Orthorhombic TiNb7N8 from first principles

The starting structure is that of NbN (P6_3/mmc), with 1/8 of the Nb replaced by Ti in one ordered arrangement.

Structure relaxed by r2SCAN in the program VASP. Relaxed separately: the machine-learned potential PET-OMat-S.

Computing times, on virtual CPUs of a shared Intel Xeon server
Method | k-points | One run
r2SCAN (VASP) | 11×3×6 | 3.3 min on 6 CPUs
SCAN (VASP) | 11×3×6 | 5.3 min on 4 CPUs
PET-OMat-S | n/a | under 1 s on 1 CPU
One run is the wall time to compute the 16-atom cell from scratch, at fixed geometry with those k-points, plus any analysis of its bands, orbitals and charges, which differs between methods.

The density of states is a broadened average over interpolated bands, and can be 20% or more from the value at the Fermi level itself. The k-mesh alone can make changes of about 3% in the density of states, so its trend here is hardly resolved.

{"space_group": "Pmm2 (No. 25)", "abc_angstrom": [2.965, 11.046, 5.14], "angles": [90, 90, 90], "sites": [["N", "2g", 0, 0.1231, 0.0022], ["N", "2g", 0, 0.374, 0], ["N", "2h", 0.5, 0.1237, 0.4983], ["N", "2h", 0.5, 0.3739, 0.4992], ["Ti", "1c", 0.5, 0, 0.1677], ["Nb", "2g", 0, 0.2468, 0.3322], ["Nb", "1d", 0.5, 0.5, 0.1668], ["Nb", "1a", 0, 0, 0.6688], ["Nb", "2h", 0.5, 0.2471, 0.8332], ["Nb", "1b", 0, 0.5, 0.6664]]}

Property | r2SCAN | PET-OMat-S
Formation energy (eV/atom) | −1.419 | −1.149
Bulk modulus (GPa) | n/a | 311
Density of states within 0.4 eV of E_F (states/eV per atom) | 0.26 | n/a

At 0 K, PET-OMat-S finds no imaginary vibration in a supercell of 64 atoms.